Crystal record: In5As3Sb2 (R3m)

This crystal was derived from Ga5As3Sb2 (R3m; itself made from GaAs by substitution) by replacing Ga by In.

How was it computed?
PBE: plane-wave DFT (VASP), gave the structure
MACE-MPA-0+D3(BJ): machine-learned potential, relaxed for itself

Computing times, on virtual CPUs of a shared server
Method | k-points | One run
PBE (VASP) | 7×7×7 | 3.5 min on 2 CPUs
r2SCAN (VASP) | 7×7×7 | 14 min on 8 CPUs
MACE-MPA-0+D3(BJ) | n/a | under 1 s on 1 CPU
One run is the wall time to compute the 10-atom cell from scratch, at fixed geometry with those k-points, plus any analysis of its bands, orbitals and charges, which differs between methods.

Where are the atoms?
The crystal is trigonal (R3m). Its primitive cell in POSCAR format:
In5As3Sb2
1.0
-4.5049 0 0
-2.2525 3.9014 0
2.2525 -1.3005 -18.4048
In As Sb
5 3 2
Direct
0.0015 0.0015 0.0045
0.5969 0.5969 0.7907
0.2001 0.2001 0.6002
0.8029 0.8029 0.4088
0.3984 0.3984 0.1951
0.5484 0.5484 0.6453
0.1514 0.1514 0.4541
0.3499 0.3499 0.0497
0.9495 0.9495 0.8486
0.751 0.751 0.2529

What does the calculation predict?
Property | PBE | MACE-MPA-0+D3(BJ)
Formation energy (eV/atom) | −0.171 | −0.103
Volume per atom (Å³) | 32.35 | 31.13
Bulk modulus (GPa) | n/a | 49

It has no band gap in PBE.

What has been measured?
The measured band gap is 0.12 eV at 13 K (quoted by Lin et al., 2015; on samples of about this composition whose sites are disordered), while PBE gives 0.00 eV.

What is known of its stability?
At 0 K, MACE-MPA-0+D3(BJ) finds no imaginary vibration in a supercell of 40 atoms.